Relaxed structures: Mn4Fe3Ni

In Mn4Fe3Ni, every Mn atom was replaced by Cr, Co or Cu. Each began in the structure of Mn4Fe3Ni, and the atoms and the lattice relaxed within its symmetry.

Mn4Fe3Ni (P-4m2), spin-polarized, relaxed in HSE06 (doubtful):
{"group": "P-4m2", "cell": {"a": 3.88, "c": 7.565}, "sites": [["Fe", "1d", 0, 0, 0.5], ["Fe", "2g", 0, 0.5, 0.2515], ["Mn", "1b", 0.5, 0.5, 0], ["Mn", "1c", 0.5, 0.5, 0.5], ["Mn", "2g", 0, 0.5, 0.756], ["Ni", "1a", 0, 0, 0]]}

Co4Fe3Ni (P-4m2), spin-polarized, relaxed in HSE06:
{"group": "P-4m2", "cell": {"a": 3.509, "c": 7.621}, "sites": [["Co", "1b", 0.5, 0.5, 0], ["Co", "1c", 0.5, 0.5, 0.5], ["Co", "2g", 0, 0.5, 0.761], ["Fe", "1d", 0, 0, 0.5], ["Fe", "2g", 0, 0.5, 0.2321], ["Ni", "1a", 0, 0, 0]]}

Cu4Fe3Ni (P-4m2), spin-polarized, relaxed in HSE06:
{"group": "P-4m2", "cell": {"a": 3.712, "c": 7.135}, "sites": [["Cu", "1b", 0.5, 0.5, 0], ["Cu", "1c", 0.5, 0.5, 0.5], ["Cu", "2g", 0, 0.5, 0.7515], ["Fe", "1d", 0, 0, 0.5], ["Fe", "2g", 0, 0.5, 0.2505], ["Ni", "1a", 0, 0, 0]]}
